Magnetic moments of SrMn3Sn4O12 (Im-3)

The starting structure is that of SrCu3Sn4O12 (Im-3), with Cu replaced by Mn.

VASP relaxed the atoms and the lattice in PBE+U, with PBE PAW potentials (O, Mn_pv, Sr_sv, Sn_d), a 520 eV cutoff, Gaussian smearing of 0.05 eV, U = 3.9 eV on Mn d and 4×4×4 k-points along the computed cell's own vectors. r2SCAN was run once at that geometry, with no U, from the same starting spins. The spins are collinear and spin–orbit coupling is left out, so no moment has an orbital part. An atom's moment is the part within a sphere round it, so the atoms' moments needn't add up to the cell's. In a test, such moments on V to Ni lay typically 0.2 to 0.4 μB from measured ordered moments. In a test, a search of spin orders like the one below ended with antiparallel spins for three in four known antiferromagnets, and with parallel ones for seven in eight ferromagnets.

Computing times, on virtual CPUs of a shared server
Method | k-points | Work | Runs | Total CPU time
PBE+U (VASP) | 4×4×4 | 1 cell of 20 atoms, relaxed | 4 | 57 min
r2SCAN (VASP) | 4×4×4 | 1 cell of 20 atoms, fixed geometry | 1 | 34 min
A total includes any relaxation, mostly from another method's geometry, and further runs for band edges, spin states, other properties or references, whose cells and meshes can differ.

The PBE+U formation energy is against the pure elements, each relaxed by the same method but with no U on Mn. It includes the fitted corrections of Wang et al. (2021) that the Materials Project uses: −0.687 eV for each O and −1.668 eV for each Mn. In a test on known compounds, such values lay typically 0.05 eV per atom from measured enthalpies, and over 0.18 in one case of ten. It doesn't show whether the crystal is stable against other compounds.

The crystal is cubic (Im-3). Its 20-atom cell in extended XYZ format, in Å:
20
Lattice="-3.9713 3.9713 3.9713 3.9713 -3.9713 3.9713 3.9713 3.9713 -3.9713" pbc="T T T"
O 2.505 3.971 -1.57
O 1.466 0 5.541
O 2.505 3.971 1.57
O 0 2.401 1.466
O 2.401 1.466 0
O -1.57 2.505 3.971
O 0 5.541 1.466
O 1.57 2.505 3.971
O 1.466 0 2.401
O 3.971 1.57 2.505
O 5.541 1.466 0
O 3.971 -1.57 2.505
Mn 3.971 0 0
Mn 0 0 3.971
Mn 0 3.971 0
Sr 0 0 0
Sn 1.986 1.986 1.986
Sn -1.986 1.986 1.986
Sn 1.986 -1.986 1.986
Sn 1.986 1.986 -1.986

Spin moments in μB, in the same order of atoms:
PBE+U: 0.01 0.01 0.01 0.00 0.02 0.02 0.00 0.02 0.01 0.00 0.02 0.00 4.62 4.62 −4.62 0.00 0.01 0.01 0.01 0.01
r2SCAN: 0.02 0.02 0.02 −0.01 0.03 0.03 −0.01 0.03 0.02 −0.01 0.03 −0.01 4.54 4.54 −4.54 0.00 0.01 0.01 0.01 0.01

Property | Method and value
Net spin moment of the 20-atom cell | PBE+U gives 5.00 μB, r2SCAN gives 5.00 μB
Formation energy | PBE+U gives −2.177 eV/atom
Volume | PBE+U gives 12.53 Å³ per atom

In PBE+U the state given has antiparallel spins that don't cancel, and a gap at the computed k-points. Its spins started with sizes of 5 μB on Mn. The crystal was first relaxed from a start with parallel spins, and one other pattern of signs was then tried at that geometry. That lay 2 meV per atom of Mn below the first state, so it was relaxed in its turn and is the one given. The first had parallel spins, with a net moment of 15.00 μB for this cell. So small a difference leaves the true order open. The relaxation kept the symmetry of the atoms and their starting spins. Any distortions of under 0.02 Å were then averaged out.